Relaxed structures: La6PtZn5

Films of La6PtZn5 were cut with (010) or (100) faces. Each has the bulk's composition, and bare surfaces. Indices refer to the conventional cell of the ordered crystal (Cmmm). On the cubic axes of the simpler crystal in which Zn and Pt aren't told apart, (010) is of the type {110} and (100) is of the type {110}. The in-plane lattice was held at the bulk's, and all atoms relaxed.

La6PtZn5 (Cmmm), relaxed in PBEsol:
{"group": "Cmmm", "cell": {"a": 5.2, "b": 15.605, "c": 7.351}, "sites": [["La", "4k", 0, 0, 0.2398], ["La", "8n", 0, 0.3389, 0.2479], ["Pt", "2b", 0, 0.5, 0], ["Zn", "2c", 0, 0.5, 0.5], ["Zn", "4i", 0, 0.1778, 0], ["Zn", "4j", 0, 0.1722, 0.5]]}

The (010) surface of La6PtZn5 (Cmmm), 7.8 Å film, relaxed in r2SCAN:
12
Lattice="7.4615 0 0 0 5.2846 0 0 0 18.5514" pbc="T T F"
Zn 0 2.642 6.47
La 1.813 0 6.742
La 5.648 0 6.742
Zn 3.731 2.642 6.856
Pt 0 0 9.276
Zn 3.731 0 9.276
La 1.735 2.642 9.276
La 5.727 2.642 9.276
Zn 3.731 2.642 11.696
La 1.813 0 11.81
La 5.648 0 11.81
Zn 0 2.642 12.081

The (010) surface of La6PtZn5 (Cmmm), 7.8 Å film, relaxed in PBEsol:
12
Lattice="7.3505 0.0006 0 0.0004 5.2 0 0 0 18.5514" pbc="T T F"
Zn 0 2.6 6.522
La 1.788 0 6.772
La 5.562 0 6.772
Zn 3.675 2.6 6.897
Pt 0 0 9.276
Zn 3.675 0 9.276
La 1.704 2.6 9.276
La 5.647 2.601 9.276
Zn 3.675 2.6 11.654
La 1.788 0 11.779
La 5.562 0 11.779
Zn 0 2.6 12.03

The (100) surface of La6PtZn5 (Cmmm), 7.8 Å film, relaxed in r2SCAN:
36
Lattice="15.8729 0 0 0 7.4615 0 0 0 18.2061" pbc="T T F"
Zn 5.146 -0.001 6.439
Zn 10.727 -0.001 6.439
Zn 0 3.731 6.429
La 2.518 1.838 6.45
La 13.355 1.838 6.45
La 2.518 5.624 6.452
La 13.355 5.624 6.452
La 7.936 1.816 6.623
La 7.936 5.648 6.626
Zn 5.183 3.732 6.674
Zn 10.69 3.732 6.674
Pt 0 0 6.976
Zn 2.649 0 9.103
Pt 7.936 0 9.103
Zn 13.224 0 9.103
La 5.303 1.8 9.102
La 10.57 1.8 9.102
La 0 1.904 9.103
Zn 2.765 3.731 9.103
Zn 7.936 3.731 9.103
Zn 13.108 3.731 9.103
La 0 5.557 9.103
La 5.303 5.662 9.104
La 10.57 5.662 9.104
Pt 0 0 11.23
Zn 5.183 3.729 11.532
Zn 10.69 3.729 11.532
La 7.936 1.814 11.58
La 7.936 5.645 11.584
Zn 5.146 0.001 11.767
Zn 10.727 0.001 11.767
La 2.518 1.838 11.754
La 13.355 1.838 11.754
Zn 0 3.731 11.777
La 2.518 5.623 11.756
La 13.355 5.623 11.756

The (100) surface of La6PtZn5 (Cmmm), 7.8 Å film, relaxed in PBEsol:
36
Lattice="15.6067 0 0 0 7.3505 0 0 0 18.2061" pbc="T T F"
La 2.484 1.809 6.488
La 13.122 1.809 6.488
Zn 0 3.674 6.457
La 2.483 5.541 6.487
La 13.124 5.541 6.487
Zn 5.071 7.349 6.456
Zn 10.535 7.349 6.456
La 7.803 1.793 6.636
La 7.803 5.555 6.634
Zn 5.101 3.676 6.725
Zn 10.505 3.676 6.725
Pt 0 0 7.021
Zn 2.559 0 9.103
Pt 7.803 0 9.103
Zn 13.048 0 9.103
La 5.228 1.751 9.103
La 10.379 1.751 9.103
La 0 1.923 9.103
Zn 2.748 3.675 9.103
Zn 7.803 3.675 9.103
Zn 12.858 3.675 9.103
La 0 5.428 9.103
La 5.228 5.6 9.103
La 10.379 5.6 9.103
Pt 0 0 11.185
Zn 5.101 3.675 11.481
Zn 10.505 3.675 11.481
La 7.803 1.796 11.572
La 7.803 5.557 11.57
La 2.483 1.809 11.719
La 13.124 1.809 11.719
Zn 0 3.676 11.749
La 2.484 5.542 11.718
La 13.122 5.542 11.718
Zn 5.071 0.001 11.75
Zn 10.535 0.001 11.75
